Crystal record: C5H12Se4 (I-4)

This crystal was derived from C5H12O4 (I-4) by replacing O by Se.

How was it computed?
Structure relaxed by r2SCAN+rVV10 in our DFT code. Also run on that structure: the hybrid HSE06 (our DFT code) and the hybrid DD-RSH-CAM (VASP). Relaxed separately: rVV10 (our DFT code).

Computing times, on virtual CPUs of a shared AMD EPYC server
Method | k-points | One run
r2SCAN+rVV10 (our DFT code) | 4×4×4 | 55 s on 1 CPU
r2SCAN+rVV10 (VASP) | 4×4×4 | not given
rVV10 (our DFT code) | 4×4×4 | 35 s on 1 CPU
SCAN (VASP) | 4×4×4 | not given
v2-sregTM (VASP) | 4×4×4 | not given
DD-RSH-CAM (VASP) | 3×3×3 | not given
HSE06 (our DFT code) | 3×3×3 | 1.8 min on 1 CPU
One run is the wall time to compute the 21-atom cell from scratch, at fixed geometry with those k-points, plus any analysis of its bands, orbitals and charges, which differs between methods. One run of DD-RSH-CAM (VASP) leaves out the run for its permittivity. Semilocal runs correct the energies, forces and stresses of HSE06 (our DFT code) for a coarse k-mesh, and a single run's time leaves them out.

The cell's proportions changed by 29% as it relaxed. The formation energy's elemental references include diamond-cubic C. DD-RSH-CAM is a range-separated dielectric-dependent hybrid on PBE, with full exact exchange at short range and a share 1/ε∞ at long range. Its range is here the published mean, and isn't fitted. By the cell's electronic permittivity in r2SCAN, 1/ε∞ is 31.3%. The HSE06 k-mesh is coarse, which can put its gap about 0.05 eV off.

What does the calculation predict?
Band gap (eV): r2SCAN+rVV10 gives 3.81, HSE06 gives 4.67, rVV10 gives 3.16, DD-RSH-CAM gives 6.17
Formation energy (eV/atom): r2SCAN+rVV10 gives −0.033, rVV10 gives −0.022
Volume per atom (Å³): r2SCAN+rVV10 gives 12.42, rVV10 gives 12.29
Harmonic-mean electron mass (m_e): r2SCAN+rVV10 gives 1.149
Highest TO phonon at Γ (cm⁻¹): rVV10 gives 3040

In r2SCAN+rVV10 the gap is indirect; the valence edge is mainly Se p.

What is known of its stability?
At 0 K, rVV10 finds almost no stiffness against one strain.

Where are the atoms?
The crystal is tetragonal, I-4 (No. 82), with a = 7.939 Å, c = 8.278 Å. Its sites are H 8g (0.239, 0.168, 0.471), 8g (0.027, 0.186, 0.809), 8g (0.084, 0.172, 0.188); C 8g (0.136, 0.071, 0.113), 2a (0, 0, 0); Se 8g (0.336, 0.165, 0.004).